Relaxed structures: CuFeBr2I2

One point defect at a time was put into CuFeBr2I2: Cu vacancy; I vacancy; He interstitial. The perfect cell has 30 atoms. Its lattice was held, and the atoms relaxed.

CuFeBr2I2 (C2), spin-polarized, not the ground state, relaxed in PBEsol:
{"group": "C2", "cell": {"a": 8.356, "b": 10.866, "c": 5.824, "beta": 134.01}, "sites": [["Br", "4c", 0.2271, 0.8797, 0.9701], ["Cu", "2a", 0, 0.9994, 0], ["Fe", "2b", 0, 0.7615, 0.5], ["I", "4c", 0.2463, 0.6294, 0.4937]]}

A neutral Cu vacancy in CuFeBr2I2 (C2), 30-atom cell, spin-polarized, not the ground state, relaxed in PBEsol:
{"group": "C2", "cell": {"a": 18.495, "b": 10.866, "c": 13.09, "beta": 133.71}, "sites": [["Br", "4c", 0.0355, 0.1229, 0.1923], ["Br", "4c", 0.0621, 0.6195, 0.2146], ["Br", "4c", 0.1392, 0.6226, 0.5861], ["Br", "4c", 0.16, 0.1162, 0.6109], ["Br", "4c", 0.2402, 0.1219, 0.9853], ["Cu", "4c", 0.0983, 0.4993, 0.3993], ["Cu", "4c", 0.2013, 0.9993, 0.8005], ["Fe", "2b", 0, 0.7395, 0.5], ["Fe", "4c", 0.0993, 0.2386, 0.8949], ["Fe", "4c", 0.2009, 0.7381, 0.2985], ["I", "4c", 0.0488, 0.87, 0.6992], ["I", "4c", 0.0578, 0.3787, 0.7049], ["I", "4c", 0.148, 0.3671, 0.097], ["I", "4c", 0.148, 0.8714, 0.1047], ["I", "4c", 0.2482, 0.3671, 0.4988]]}

A neutral I vacancy in CuFeBr2I2 (C2), 30-atom cell, spin-polarized, not the ground state, relaxed in PBEsol:
29
Lattice="8.2336 5.4332 -4.21 8.2336 -5.4332 -4.21 -4.4885 5.4332 -8.3331" pbc="T T T"
Br 8.042 6.701 -14.56
I 5.811 9.254 -12.668
I 10.078 4.097 -12.526
I 5.752 4.25 -12.493
Cu 7.995 5.552 -12.428
Fe 5.826 6.96 -11.586
Br 3.754 1.275 -10.557
Br 12.057 1.328 -10.587
Br 8.078 1.377 -10.462
Fe 10.1 2.616 -10.468
Fe 1.78 2.558 -10.429
Br 7.85 6.816 -10.406
Br 3.867 6.829 -10.301
I 10.168 -1.348 -8.385
Cu 3.875 5.399 -8.368
Cu 8.715 0.685 -8.344
I 1.779 3.959 -8.324
I 6.014 4.025 -8.33
I 10.148 3.993 -8.343
Fe 10.231 -2.734 -6.256
Br 7.929 1.238 -6.234
Fe 5.981 2.595 -6.246
Br 4.027 1.299 -6.143
I 6.08 4.019 -4.161
Cu 8.241 5.347 -4.222
I 6.117 -1.392 -4.134
Cu 4.005 0.043 -4.087
Br 3.943 1.376 -2.079
Br 0.067 1.362 -1.939

A neutral He interstitial in CuFeBr2I2 (C2), 30-atom cell, spin-polarized, not the ground state, relaxed in PBEsol:
31
Lattice="8.2336 5.4332 -4.21 8.2336 -5.4332 -4.21 -4.4885 5.4332 -8.3331" pbc="T T T"
Br 8.01 6.726 -14.591
Cu 7.91 5.389 -12.609
I 5.827 3.949 -12.467
I 10.084 4.075 -12.483
Br 12.112 1.285 -10.608
Br 7.714 6.749 -10.638
Br 3.707 1.276 -10.491
Fe 10.137 2.549 -10.462
Fe 5.799 8.077 -10.496
Br 8.149 1.297 -10.416
Fe 1.75 2.572 -10.419
Br 3.846 6.775 -10.401
I 5.972 -1.402 -8.382
Cu 8.063 0.052 -8.365
I 6.021 4.018 -8.393
I -2.401 4.081 -8.363
Cu 3.889 5.417 -8.418
I 10.297 3.818 -8.285
I 1.776 3.995 -8.33
I 10.285 -1.191 -8.241
Fe 10.258 -2.803 -6.283
Br 8.024 1.332 -6.327
Fe 6.058 2.612 -6.286
Br 4.147 1.252 -6.194
He 1.612 1.307 -4.715
Cu 8.203 -5.372 -4.233
I 6.251 -1.423 -4.166
Cu 4.105 -0.077 -4.178
I 6.086 4.073 -4.223
Br 3.973 1.316 -2.212
Br 0.041 1.361 -2.043
